Relaxed structures: Pb3S2Se

In Pb3S2Se, every Pb atom was replaced by Ge, Sn or Hg. Each began in the structure of Pb3S2Se, and the atoms and the lattice relaxed within its symmetry.

Ge3S2Se (P-3m1), unstable to distortion according to a learned potential, relaxed in PBE (CP2K):
{"group": "P-3m1", "cell": {"a": 3.913, "c": 9.57}, "sites": [["Ge", "1a", 0, 0, 0], ["Ge", "2d", "1/3", "2/3", 0.6755], ["S", "2d", "1/3", "2/3", 0.1621], ["Se", "1b", 0, 0, 0.5]]}

Sn3S2Se (P-3m1), unstable to distortion according to a learned potential, relaxed in PBE (CP2K):
{"group": "P-3m1", "cell": {"a": 4.212, "c": 10.305}, "sites": [["S", "2d", "1/3", "2/3", 0.1625], ["Se", "1b", 0, 0, 0.5], ["Sn", "1a", 0, 0, 0], ["Sn", "2d", "1/3", "2/3", 0.6751]]}

Hg3S2Se (P-3m1), unstable to distortion according to a learned potential, relaxed in PBEsol (VASP):
{"group": "P-3m1", "cell": {"a": 3.91, "c": 9.617}, "sites": [["Hg", "1a", 0, 0, 0], ["Hg", "2d", "1/3", "2/3", 0.6761], ["S", "2d", "1/3", "2/3", 0.1626], ["Se", "1b", 0, 0, 0.5]]}

Hg3S2Se (P-3m1), unstable to distortion according to a learned potential, relaxed in PBE (CP2K):
{"group": "P-3m1", "cell": {"a": 4.001, "c": 9.841}, "sites": [["Hg", "1a", 0, 0, 0], ["Hg", "2d", "1/3", "2/3", 0.676], ["S", "2d", "1/3", "2/3", 0.1625], ["Se", "1b", 0, 0, 0.5]]}

Hg3S2Se (P-3m1), held on the lattice of Pb3S2Se, relaxed in PBE (CP2K):
{"group": "P-3m1", "cell": {"a": 4.317, "c": 10.576}, "sites": [["Hg", "1a", 0, 0, 0], ["Hg", "2d", "1/3", "2/3", 0.6761], ["S", "2d", "1/3", "2/3", 0.1636], ["Se", "1b", 0, 0, 0.5]]}
